Computed properties of Sn6S (P-31c)

Sn6S was built from Ge6O (P-31c; itself made from Ti6O by substitution) by replacing Ge by Sn, then replacing O by S.

rev-vdW-DF2: plane-wave DFT (VASP), gave the structure
r2SCAN+rVV10: meta-GGA DFT (VASP), relaxed for itself

Computing times, on virtual CPUs of a shared server
Method | k-points | One run
rev-vdW-DF2 (VASP) | 5×5×3 | 1.9 min on 8 CPUs
r2SCAN+rVV10 (VASP) | 5×5×3 | 2 min on 8 CPUs
One run is the wall time to compute the 14-atom cell from scratch, at fixed geometry with those k-points, plus any analysis of its bands, orbitals and charges, which differs between methods.

The density of states is a broadened average over interpolated bands, and can be 20% or more from the value at the Fermi level itself. The formation energy's elemental references include the S8 molecule.

data_Sn6S
_symmetry_space_group_name_H-M 'P-31c'
_symmetry_Int_Tables_number 163
_cell_length_a 6.292
_cell_length_b 6.292
_cell_length_c 10.726
_cell_angle_alpha 90
_cell_angle_beta 90
_cell_angle_gamma 120
loop_
_atom_site_label
_atom_site_fract_x
_atom_site_fract_y
_atom_site_fract_z
S1 0.6667 0.3333 0.25
Sn1 0.2747 0.3418 0.1181

Property | rev-vdW-DF2 | r2SCAN+rVV10
Formation energy (eV/atom) | −0.078 | 0.029
Volume per atom (Å³) | 26.27 | 25.50
Density of states within 0.4 eV of E_F (states/eV per atom) | 0.50 | 0.44

It has no band gap in rev-vdW-DF2, and the states at the Fermi level are mainly Sn p. With 7×7×4 k-points in place of 5×5×3, rev-vdW-DF2 gives a density of states within 0.4 eV of E_F of 0.54 states/eV per atom. The tight-binding model GFN1-xTB disagrees on the volume per atom, giving 19.97 Å³.